Relaxed structures: Sc4C3

The amount of N in Sc4C3 was varied, by putting it in place of one C atom (6-fold site) in cells of 49, 28 and 14 atoms. In each cell the atoms and the lattice relaxed.

N substituting for C (6-fold site) in Sc4C3 (R-3m), 4.76% N, relaxed in LDA:
{"group": "R-3", "cell": {"a": 9.752, "c": 27.055}, "sites": [["C", "6c", 0, 0, 0.2164], ["C", "18f", 0.0473, 0.8105, 0.8836], ["C", "18f", 0.0481, 0.8095, 0.4506], ["C", "18f", 0.0499, 0.809, 0.6668], ["N", "3a", 0, 0, 0], ["Sc", "6c", 0, 0, 0.1291], ["Sc", "6c", 0, 0, 0.2943], ["Sc", "18f", 0.0466, 0.8109, 0.961], ["Sc", "18f", 0.0479, 0.8097, 0.3724], ["Sc", "18f", 0.0481, 0.8091, 0.7934], ["Sc", "18f", 0.0482, 0.8097, 0.5393]]}

N substituting for C (6-fold site) in Sc4C3 (R-3m), 8.33% N, relaxed in LDA:
{"group": "R-3m", "cell": {"a": 7.351, "c": 27.111}, "sites": [["C", "6c", 0, 0, 0.216], ["C", "9e", 0, 0.5, 0], ["C", "18h", 0.0008, 0.5004, 0.783], ["N", "3a", 0, 0, 0], ["Sc", "6c", 0, 0, 0.1289], ["Sc", "6c", 0, 0, 0.2944], ["Sc", "18h", 0.0006, 0.5003, 0.1268], ["Sc", "18h", 0.0023, 0.5011, 0.7056]]}

N substituting for C (6-fold site) in Sc4C3 (R-3m), 16.7% N, spin-polarized, relaxed in LDA:
14
Lattice="1.8333 -3.1753 0 3.6666 0 0 0 2.1169 18.0039" pbc="T T T"
N 0 0 0
Sc 3.667 -2.117 1.017
C 3.667 -2.117 3.093
Sc 3.667 0 3.412
Sc 3.667 -2.117 5.546
C 3.667 0 5.814
Sc 3.667 0 7.936
C 1.833 1.058 9.002
Sc 1.833 -1.058 10.067
C 1.833 -1.058 12.189
Sc 1.833 1.058 12.458
Sc 1.833 -1.058 14.592
C 1.833 1.058 14.911
Sc 1.833 1.058 16.987
